Computed properties of KRbAl2Se4 (Pm)

This crystal was built from RbAlS2 (Ama2) by replacing 50% of the Rb by K in an ordered pattern, then replacing S by Se.

The geometry is from r2SCAN (our DFT code, 500 eV cutoff) under symmetry constraints. Single-point runs followed with G0W0@HSE06 (VASP).

Computing times, on virtual CPUs of a shared AMD EPYC server
Method | k-points | One run
r2SCAN (our DFT code) | 5×4×4 | 96 s on 1 CPU
HSE06 (VASP) | 3×3×3 | not given
HISS+SOC (our DFT code) | 3×3×3 | 3.1 min on 4 CPUs
G0W0@HSE06 (VASP) | 2×2×2 | not given
evGW0@r2SCAN (VASP) | 2×2×2 | not given
G0W0+BSE (VASP) | 4×4×4 | not given
One run is the wall time to compute the 8-atom cell from scratch, at fixed geometry with those k-points, plus any analysis of its bands, orbitals and charges, which differs between methods. The time of a method with +BSE in its name includes its semilocal bands and screening, but not the run whose gap it borrows.

A machine-learned potential finds that this structure, once disturbed, distorts and gains at least 6 meV per atom. The G0W0@HSE06 gap is rough, as its basis and k-mesh aren't fully converged.

data_KRbAl2Se4
_symmetry_space_group_name_H-M 'Pm'
_symmetry_Int_Tables_number 6
_cell_length_a 6.978
_cell_length_b 6.077
_cell_length_c 7.247
_cell_angle_alpha 90
_cell_angle_beta 117.27
_cell_angle_gamma 90
loop_
_atom_site_label
_atom_site_fract_x
_atom_site_fract_y
_atom_site_fract_z
Al1 0.6087 0.2506 0.9952
Se1 0.3395 0 0.7674
Se2 0.527 0.5 0.2014
Se3 0.8915 0 0.1985
Se4 0.7226 0.5 0.8082
K1 0.8029 0 0.633
Rb1 0.1668 0.5 0.4011

Property | Method and value
Band gap (eV) | r2SCAN gives 3.13, G0W0@HSE06 gives 4.53
Formation energy (eV/atom) | r2SCAN gives −1.310
Volume per atom (Å³) | r2SCAN gives 34.15
Harmonic-mean electron mass (m_e) | r2SCAN gives 0.314

In r2SCAN the gap is indirect; the valence edge is mainly Se p; the conduction edge is mainly Rb s, K s and Se s. The self-consistent evGW0@r2SCAN in the program VASP gives a band gap of 4.58 eV. Local-orbital LDA in the program SIESTA has no result, as its relaxation didn't settle in 14 steps. Local-orbital LDA in the program CP2K has no result, as it relaxes the crystal to another structure. Excitons were added by the Bethe-Salpeter equation (G0W0+BSE, in VASP), on r2SCAN bands moved rigidly to the gap of G0W0@HSE06. The equation's k-mesh and limited bands can put its refractive index 5% off, or 10% near the absorption edge. Too narrow a borrowed gap puts the excitons too low by as much, and an index too high. In G0W0+BSE, the mean refractive index at 589 nm is 1.99.

At 0 K, r2SCAN finds a vibration that is very soft or unstable.